Relaxed structures: LaCO3F

Shear strain was applied to LaCO3F between [0001] and [11-20]. The strain is the decrease of the right angle between them, in hundredths of a radian. Only the atoms relaxed in the strained cells.

LaCO3F (P-62m), relaxed in OFR2 (VASP):
{"group": "P-62m", "cell": {"a": 7.188, "c": 4.909}, "sites": [["C", "3g", 0, 0.6001, 0.5], ["F", "1a", 0, 0, 0], ["F", "2c", "1/3", "2/3", 0], ["La", "3f", 0, 0.3276, 0], ["O", "3g", 0, 0.4178, 0.5], ["O", "6i", 0, 0.6852, 0.2677]]}

LaCO3F (P-62m), +1.2% shear strain between [0001] and [11-20], relaxed in r2SCAN (our DFT code):
{"group": "Cm", "cell": {"a": 7.255, "b": 12.566, "c": 4.923, "beta": 90.69}, "sites": [["C", "2a", 0.3986, 0, 0.5002], ["C", "4b", 0.3007, 0.3007, 0.4999], ["F", "2a", 0.5, 0.5, 0], ["F", "4b", 0.5, 0.1667, 0], ["La", "2a", 0.1729, 0.5, 0.0021], ["La", "4b", 0.1636, 0.1636, 0.999], ["O", "2a", 0.077, 0.5, 0.5019], ["O", "2a", 0.3142, 0, 0.2707], ["O", "2a", 0.3153, 0, 0.7277], ["O", "4b", 0.2115, 0.2115, 0.4991], ["O", "4b", 0.3424, 0.3425, 0.2719], ["O", "4b", 0.3428, 0.3427, 0.7289]]}

LaCO3F (P-62m), +1.2% shear strain between [0001] and [11-20], relaxed in PBEsol (our DFT code):
{"group": "Cm", "cell": {"a": 7.196, "b": 12.464, "c": 4.902, "beta": 90.69}, "sites": [["C", "2a", 0.4005, 0, 0.5002], ["C", "4b", 0.2997, 0.2997, 0.4999], ["F", "2a", 0.5, 0.5, 0], ["F", "4b", 0, 0.3333, 0], ["La", "2a", 0.1723, 0.5, 0.0021], ["La", "4b", 0.1639, 0.1638, 0.999], ["O", "2a", 0.0809, 0.5, 0.5019], ["O", "2a", 0.3155, 0, 0.2687], ["O", "2a", 0.3167, 0, 0.7297], ["O", "4b", 0.2096, 0.2096, 0.4991], ["O", "4b", 0.3416, 0.3418, 0.2699], ["O", "4b", 0.3422, 0.342, 0.7309]]}

LaCO3F (P-62m), +1.2% shear strain between [0001] and [11-20], relaxed in OFR2 (VASP):
{"group": "Cm", "cell": {"a": 7.189, "b": 12.451, "c": 4.909, "beta": 90.69}, "sites": [["C", "2a", 0.4, 0, 0.5001], ["C", "4b", 0.3001, 0.3, 0.5], ["F", "2a", 0.5, 0.5, 0.0004], ["F", "4b", 0.4999, 0.1667, 0.9997], ["La", "2a", 0.1722, 0.5, 0.001], ["La", "4b", 0.1636, 0.1639, 0.9999], ["O", "2a", 0.0822, 0.5, 0.501], ["O", "2a", 0.3138, 0, 0.2671], ["O", "2a", 0.3159, 0, 0.7317], ["O", "4b", 0.2089, 0.2089, 0.4998], ["O", "4b", 0.3423, 0.3422, 0.2677], ["O", "4b", 0.343, 0.343, 0.7323]]}

LaCO3F (P-62m), +2.4% shear strain between [0001] and [11-20], relaxed in r2SCAN (our DFT code):
{"group": "Cm", "cell": {"a": 7.255, "b": 12.566, "c": 4.923, "beta": 91.38}, "sites": [["C", "2a", 0.3987, 0, 0.5004], ["C", "4b", 0.3006, 0.3006, 0.4998], ["F", "2a", 0.4999, 0.5, 0.0001], ["F", "4b", 0, 0.3333, 0], ["La", "2a", 0.1729, 0.5, 0.0042], ["La", "4b", 0.1637, 0.1636, 0.9979], ["O", "2a", 0.0771, 0.5, 0.5038], ["O", "2a", 0.3138, 0, 0.2698], ["O", "2a", 0.316, 0, 0.7269], ["O", "4b", 0.2115, 0.2114, 0.4981], ["O", "4b", 0.342, 0.3423, 0.2723], ["O", "4b", 0.343, 0.3428, 0.7293]]}

LaCO3F (P-62m), +2.4% shear strain between [0001] and [11-20], relaxed in PBEsol (our DFT code):
{"group": "Cm", "cell": {"a": 7.197, "b": 12.464, "c": 4.903, "beta": 91.38}, "sites": [["C", "2a", 0.4006, 0, 0.5003], ["C", "4b", 0.2996, 0.2997, 0.4998], ["F", "2a", 0.4999, 0.5, 0], ["F", "4b", 0, 0.3333, 0], ["La", "2a", 0.1724, 0.5, 0.0042], ["La", "4b", 0.164, 0.1638, 0.9979], ["O", "2a", 0.081, 0.5, 0.5038], ["O", "2a", 0.315, 0, 0.2678], ["O", "2a", 0.3174, 0, 0.7288], ["O", "4b", 0.2096, 0.2095, 0.4981], ["O", "4b", 0.3412, 0.3417, 0.2704], ["O", "4b", 0.3424, 0.3421, 0.7313]]}

LaCO3F (P-62m), +2.4% shear strain between [0001] and [11-20], relaxed in OFR2 (VASP):
{"group": "Cm", "cell": {"a": 7.189, "b": 12.451, "c": 4.909, "beta": 91.38}, "sites": [["C", "2a", 0.4001, 0, 0.5005], ["C", "4b", 0.3, 0.3, 0.4997], ["F", "2a", 0.4998, 0.5, 0.0001], ["F", "4b", 0.4999, 0.1667, 0.9999], ["La", "2a", 0.1722, 0.5, 0.0048], ["La", "4b", 0.1636, 0.1638, 0.9977], ["O", "2a", 0.0823, 0.5, 0.5044], ["O", "2a", 0.3141, 0, 0.2659], ["O", "2a", 0.3158, 0, 0.7306], ["O", "4b", 0.209, 0.2088, 0.4979], ["O", "4b", 0.3422, 0.3423, 0.2685], ["O", "4b", 0.3429, 0.3428, 0.7331]]}

LaCO3F (P-62m), +3.6% shear strain between [0001] and [11-20], relaxed in r2SCAN (our DFT code):
{"group": "Cm", "cell": {"a": 7.256, "b": 12.566, "c": 4.923, "beta": 92.06}, "sites": [["C", "2a", 0.3988, 0, 0.5006], ["C", "4b", 0.3005, 0.3005, 0.4997], ["F", "2a", 0.4998, 0.5, 0.9999], ["F", "4b", 0, 0.3333, 0], ["La", "2a", 0.173, 0.5, 0.0063], ["La", "4b", 0.1639, 0.1636, 0.9968], ["O", "2a", 0.0773, 0.5, 0.5057], ["O", "2a", 0.3133, 0, 0.269], ["O", "2a", 0.3168, 0, 0.7261], ["O", "4b", 0.2115, 0.2112, 0.4971], ["O", "4b", 0.3416, 0.3421, 0.2728], ["O", "4b", 0.343, 0.3427, 0.7298]]}

LaCO3F (P-62m), +3.6% shear strain between [0001] and [11-20], relaxed in PBEsol (our DFT code):
{"group": "Cm", "cell": {"a": 7.197, "b": 12.464, "c": 4.903, "beta": 92.06}, "sites": [["C", "2a", 0.4009, 0, 0.5005], ["C", "4b", 0.2995, 0.2995, 0.4998], ["F", "2a", 0.4998, 0.5, 0.9998], ["F", "4b", 0, 0.3333, 0], ["La", "2a", 0.1724, 0.5, 0.0064], ["La", "4b", 0.1642, 0.1638, 0.9968], ["O", "2a", 0.0812, 0.5, 0.5057], ["O", "2a", 0.3147, 0, 0.2668], ["O", "2a", 0.3182, 0, 0.7279], ["O", "4b", 0.2095, 0.2093, 0.4971], ["O", "4b", 0.3408, 0.3415, 0.2709], ["O", "4b", 0.3424, 0.342, 0.7318]]}

LaCO3F (P-62m), +3.6% shear strain between [0001] and [11-20], relaxed in OFR2 (VASP):
{"group": "Cm", "cell": {"a": 7.19, "b": 12.451, "c": 4.91, "beta": 92.06}, "sites": [["C", "2a", 0.4002, 0, 0.5005], ["C", "4b", 0.2998, 0.2998, 0.4998], ["F", "2a", 0.4998, 0.5, 0.9996], ["F", "4b", 0, 0.3333, 0.0003], ["La", "2a", 0.1726, 0.5, 0.0043], ["La", "4b", 0.1642, 0.1638, 0.9977], ["O", "2a", 0.0824, 0.5, 0.504], ["O", "2a", 0.3122, 0, 0.266], ["O", "2a", 0.3179, 0, 0.7307], ["O", "4b", 0.2089, 0.2087, 0.4977], ["O", "4b", 0.3417, 0.3418, 0.2688], ["O", "4b", 0.3429, 0.343, 0.7333]]}
